TaWReP3 (Cm)

TaWReP3 was modelled from TaWMoP3 (Cm; itself made from MoP by substitution) by replacing Mo by Re.

How was it computed?
We optimised the atoms and lattice with plane-wave r2SCAN in VASP, keeping the symmetry. For comparison we relaxed it with the machine-learned potential PET-OMAD-S.

Computing times, on virtual CPUs of a shared server
Method | k-points | One run
r2SCAN (VASP) | 12×12×6 | not given
r2SCAN (GPAW) | 12×12×6 | 5.1 min on 8 CPUs
LAK (VASP) | 12×12×6 | not given
PET-OMAD-S | n/a | 2.8 s on 1 CPU
One run is the wall time to compute the 6-atom cell from scratch, at fixed geometry with those k-points, plus any analysis of its bands, orbitals and charges, which differs between methods.

The density of states is a broadened average over interpolated bands, and can be 20% or more from the value at the Fermi level itself. The formation energy's elemental references include orthorhombic P.

Where are the atoms?
The crystal is monoclinic (Cm). Its primitive cell in POSCAR format:
TaWReP3
1.0
4.2762 -1.6241 -0.0113
4.2762 1.6241 -0.0113
-1.3413 0 6.3521
P Re Ta W
3 1 1 1
Direct
0.3904 0.3904 0.7246
0.0573 0.0573 0.3906
0.7195 0.7195 0.0507
0.9975 0.9975 0
0.332 0.332 0.3327
0.6699 0.6699 0.6681

What is known of its stability?
At 0 K, PET-OMAD-S finds no imaginary vibration in a supercell of 48 atoms.

What does the calculation predict?
Formation energy (eV/atom): r2SCAN gives −0.527, PET-OMAD-S gives −0.578
Volume per atom (Å³): r2SCAN gives 14.70, PET-OMAD-S gives 14.45
Bulk modulus (GPa): PET-OMAD-S gives 233
Density of states at E_F (states/eV per atom): r2SCAN gives 0.38

It has no band gap in r2SCAN, and the states at the Fermi level are mainly Re d, W d and Ta d.